Relaxed structures: MgCd2Zn3O6

The amount of Al in MgCd2Zn3O6 was varied, by putting it in place of one Zn atom (site 3 of 3) in cells of 36 and 24 atoms. In each cell the atoms and the lattice relaxed.

Al substituting for Zn (site 3 of 3) in MgCd2Zn3O6 (P3m1), 11.1% Al, relaxed in PBE (VASP):
{"group": "P31m", "cell": {"a": 5.834, "c": 16.735}, "sites": [["Al", "1a", 0, 0, 0.3389], ["Cd", "1a", 0, 0, 0.6644], ["Cd", "2b", "1/3", "2/3", 0.6602], ["Cd", "3c", 0, 0.6705, 0.1633], ["Mg", "3c", 0, 0.6705, 0.4953], ["O", "1a", 0, 0, 0.2331], ["O", "1a", 0, 0, 0.528], ["O", "1a", 0, 0, 0.8731], ["O", "2b", "1/3", "2/3", 0.2235], ["O", "2b", "1/3", "2/3", 0.5216], ["O", "2b", "1/3", "2/3", 0.8747], ["O", "3c", 0, 0.663, 0.7192], ["O", "3c", 0, 0.6681, 0.0311], ["O", "3c", 0, 0.7009, 0.3744], ["Zn", "1a", 0, 0, 0.9921], ["Zn", "2b", "1/3", "2/3", 0.3388], ["Zn", "2b", "1/3", "2/3", 0.9938], ["Zn", "3c", 0, 0.6652, 0.8378]]}

Al substituting for Zn (site 3 of 3) in MgCd2Zn3O6 (P3m1), 16.7% Al, spin-polarized, relaxed in PBE (VASP):
24
Lattice="1.6866 -2.9213 0 -3.3733 0 0 0 0 -33.4552" pbc="T T T"
O 0 -1.948 -31.477
Zn 0 0 -30.841
O 0 0 -28.878
Cd 0 -1.948 -27.89
O 0 -1.948 -25.659
Mg 0 0 -25.074
O 0 0 -23.097
Zn 0 -1.948 -22.461
O 0 -1.948 -20.49
Cd 0 0 -19.518
O 0 0 -17.273
Zn 0 -1.948 -16.673
O 0 -1.948 -14.669
Zn 0 0 -14.077
O 0 0 -12.085
Cd 0 -1.948 -11.097
Mg 0 0 -8.018
O 0 -1.948 -7.688
O 0 0 -5.888
Al 0 -1.948 -5.733
O 0 -1.948 -3.929
Cd 0 0 -2.846
O 0 0 -0.655
Zn 0 -1.948 0.003
